Orthorhombic PbCoOSe from first principles

This crystal was derived from BaCoOSe (Cmcm; itself made from BaCoSO by substitution) by replacing Ba by Pb.

PBEsol: plane-wave DFT (VASP), gave the structure

Computing times, on virtual CPUs of a shared server
Method | k-points | One run
PBEsol (VASP) | 10×10×6 | 3.9 min on 16 CPUs
One run is the wall time to compute the 8-atom cell from scratch, at fixed geometry with those k-points, plus any analysis of its bands, orbitals and charges, which differs between methods.

A machine-learned potential finds that this structure, once disturbed, distorts and gains at least 57 meV per atom. The density of states is a broadened average over interpolated bands, and can be 20% or more from the value at the Fermi level itself. The spins were started parallel, and another order may lie lower.

The crystal is orthorhombic (Cmcm). Its primitive cell in extended XYZ format, in Å:
8
Lattice="1.978 -6.1121 0 1.978 6.1121 0 0 0 6.0269" pbc="T T T"
O 0 0 3.013
O 0 0 0
Co 1.978 -5.083 1.507
Co 1.978 5.083 4.52
Se 1.978 2.404 1.507
Se 1.978 -2.404 4.52
Pb 1.978 -1.435 1.507
Pb 1.978 1.435 4.52

Property | PBEsol
Formation energy (eV/atom) | −0.482
Spin moment per atom (μB) | 0.72
Volume per atom (Å³) | 18.22
Density of states at E_F (states/eV per atom) | 0.59

It has no band gap in PBEsol, and the states at the Fermi level are mainly Co d. The machine-learned potential SevenNet-l3i5 has no result, as its cell changes shape by over a third as it relaxes.